Crystal record: MoV4 (I4/m)

MoV4 was modelled from WCr4 (I4/m) by replacing Cr by V, then replacing W by Mo.

We optimised the atoms and lattice with plane-wave r2SCAN in VASP, keeping the symmetry. For comparison we relaxed it with the machine-learned potential MACE-MPA-0.

Computing times, on virtual CPUs of a shared Intel Xeon server
Method | k-points | One run
r2SCAN (VASP) | 13×13×13 | not given
r2SCAN (GPAW) | 13×13×13 | 11 min on 8 CPUs
MACE-MPA-0 | n/a | under 1 s on 1 CPU
PBEsol+DMFT (w2dynamics) | 12×12×12 | not given
One run is the wall time to compute the 5-atom cell from scratch, at fixed geometry with those k-points, plus any analysis of its bands, orbitals and charges, which differs between methods. DMFT's k-points and times are for primitive cells, which can have fewer atoms, and one run covers its bands and all the iterations of its loop.

The density of states is a broadened average over interpolated bands, and can be 20% or more from the value at the Fermi level itself. The k-mesh alone can make changes of about 3% in the density of states, so its trend here is hardly resolved.

Property | r2SCAN | MACE-MPA-0
Formation energy (eV/atom) | −0.064 | −0.060
Volume per atom (Å³) | 13.75 | 13.88
Bulk modulus (GPa) | n/a | 202
Density of states within 0.4 eV of E_F (states/eV per atom) | 1.30 | n/a

It has no band gap in r2SCAN, and the states at the Fermi level are mainly V d. Dynamical mean-field theory (PBEsol+DMFT in w2dynamics; U = 3.2 eV and J = 0.53 eV on Mo d; U = 4.9 eV and J = 0.64 eV on V d) describes the paramagnet at 600 K. Such results depend on U and J. The paramagnet is a Fermi liquid. It has a mass enhancement of 1.3 and no large unscreened d moment.

At 0 K, MACE-MPA-0 finds no imaginary vibration in a supercell of 40 atoms.

The crystal is tetragonal (I4/m). Its primitive cell in POSCAR format:
MoV4
1.0
3.3725 -3.3725 -1.5116
-3.3725 3.3725 -1.5116
3.3725 3.3725 1.5116
V Mo
4 1
Direct
0.2006 0.4053 0.6059
0.7994 0.5947 0.3941
0.5947 0.2006 0.7952
0.4053 0.7994 0.2048
0 0 0